Relaxed structures: CdTe

Biaxial strain was applied to CdTe in the (001) plane. Positive strain is tensile. The atoms and the rest of the lattice relaxed, so that the only stress is the imposed one.

CdTe (Fm-3m), -0.5% biaxial strain in the (001) plane, relaxed in PBEsol (GPAW):
{"group": "I4/mmm", "cell": {"a": 4.211, "c": 6.006}, "sites": [["Cd", "2b", 0, 0, 0.5], ["Te", "2a", 0, 0, 0]]}

CdTe (Fm-3m), +0.5% biaxial strain in the (001) plane, relaxed in PBEsol (GPAW):
{"group": "I4/mmm", "cell": {"a": 4.253, "c": 5.965}, "sites": [["Cd", "2b", 0, 0, 0.5], ["Te", "2a", 0, 0, 0]]}

CdTe (Fm-3m), +1% biaxial strain in the (001) plane, relaxed in PBEsol (GPAW):
{"group": "I4/mmm", "cell": {"a": 4.274, "c": 5.947}, "sites": [["Cd", "2b", 0, 0, 0.5], ["Te", "2a", 0, 0, 0]]}

CdTe (Fm-3m), +1% biaxial strain in the (001) plane, other dimensions held, relaxed in PBEsol (GPAW):
{"group": "I4/mmm", "cell": {"a": 4.274, "c": 5.985}, "sites": [["Cd", "2b", 0, 0, 0.5], ["Te", "2a", 0, 0, 0]]}
